KMn3NbO9 (Pmn21)

The starting structure is that of KTi3NbO9 (Pmn21), with Ti replaced by Mn.

VASP relaxed the atoms and the lattice in PBE+U, with PBE PAW potentials (O, K_sv, Mn_pv, Nb_pv), a 520 eV cutoff, Gaussian smearing of 0.05 eV, U = 3.9 eV on Mn d and 6×4×2 k-points along the computed cell's own vectors. r2SCAN was run once at that geometry, with no U, from the same starting spins. The spins are collinear and spin–orbit coupling is left out, so no moment has an orbital part. An atom's moment is the part within a sphere round it, so the atoms' moments needn't add up to the cell's. In a test, such moments on V to Ni lay typically 0.2 to 0.4 μB from measured ordered moments. In a test, a search of spin orders like the one below ended with antiparallel spins for three in four known antiferromagnets, and with parallel ones for seven in eight ferromagnets.

Computing times, on virtual CPUs of a shared Intel Xeon server
Method | k-points | Work | Runs | Total CPU time
PBE+U (VASP) | 6×4×2 | 1 cell of 28 atoms, relaxed | 5 | 6.6 h
r2SCAN (VASP) | 6×4×2 | 1 cell of 28 atoms, fixed geometry | 1 | 2.7 h
A total includes any relaxation, mostly from another method's geometry, and further runs for band edges, spin states, other properties or references, whose cells and meshes can differ.

In a metal, r2SCAN tends to overstate moments. The PBE+U formation energy is against the pure elements, each relaxed by the same method but with no U on Mn. It includes the fitted corrections of Wang et al. (2021) that the Materials Project uses: −0.687 eV for each O and −1.668 eV for each Mn. In a test on known compounds, such values lay typically 0.05 eV per atom from measured enthalpies, and over 0.18 in one case of ten. It doesn't show whether the crystal is stable against other compounds.

Net spin moment of the 28-atom cell: PBE+U gives 18.00 μB, r2SCAN gives 18.00 μB
Formation energy: PBE+U gives −2.107 eV/atom
Volume: PBE+U gives 12.72 Å³ per atom

In PBE+U the state given has parallel spins, and no gap or one of under 0.1 eV. Its spins started with sizes of 5 μB on Mn and 0.6 μB on Nb. The crystal was first relaxed from a start with parallel spins, and two other patterns of signs were then tried at that geometry. The first state is the one given. The nearest other had antiparallel spins that don't cancel, with a net moment of 6.00 μB for this cell, and lay 23 meV per atom of Mn above it. An order that wasn't tried may lie lower. The relaxation kept the symmetry of the atoms and their starting spins. Any distortions of under 0.02 Å were then averaged out.

The crystal is orthorhombic (Pmn21). Its 28-atom cell in JSON:
{"lattice_angstrom": [[3.8495, 0.0, 0.0], [0.0, 6.2637, 0.0], [0.0, 0.0, 14.7715]], "species": ["O", "O", "O", "O", "O", "O", "O", "O", "O", "O", "O", "O", "O", "O", "O", "O", "O", "O", "K", "K", "Mn", "Mn", "Mn", "Mn", "Mn", "Mn", "Nb", "Nb"], "fractional": [[0.0, 0.6532, 0.9922], [0.0, 0.6302, 0.5147], [0.5, 0.3698, 0.0147], [0.5, 0.3468, 0.4922], [0.0, 0.8419, 0.2448], [0.5, 0.1581, 0.7448], [0.0, 0.0697, 0.4099], [0.0, 0.0907, 0.1023], [0.5, 0.9093, 0.6023], [0.5, 0.9303, 0.9099], [0.0, 0.4626, 0.3539], [0.0, 0.4879, 0.1478], [0.5, 0.5121, 0.6478], [0.5, 0.5374, 0.8539], [0.0, 0.2379, 0.9099], [0.0, 0.2125, 0.5897], [0.5, 0.7875, 0.0897], [0.5, 0.7621, 0.4099], [0.5, 0.2489, 0.2427], [0.0, 0.7511, 0.7427], [0.0, 0.3272, 0.4665], [0.0, 0.3366, 0.041], [0.5, 0.6634, 0.541], [0.5, 0.6728, 0.9665], [0.0, 0.7796, 0.1167], [0.5, 0.2204, 0.6167], [0.0, 0.7785, 0.3678], [0.5, 0.2215, 0.8678]]}

Spin moments in μB, in the same order of atoms:
PBE+U: −0.17 −0.13 −0.13 −0.17 −0.03 −0.03 −0.03 −0.14 −0.14 −0.03 −0.04 −0.15 −0.15 −0.04 0.00 −0.16 −0.16 0.00 0.00 0.00 3.18 3.14 3.14 3.18 3.35 3.35 0.06 0.06
r2SCAN: −0.08 −0.05 −0.05 −0.08 0.00 0.00 0.04 0.10 0.10 0.04 0.03 −0.01 −0.01 0.03 0.02 0.00 0.00 0.02 0.00 0.00 2.86 2.78 2.78 2.86 3.00 3.00 0.06 0.06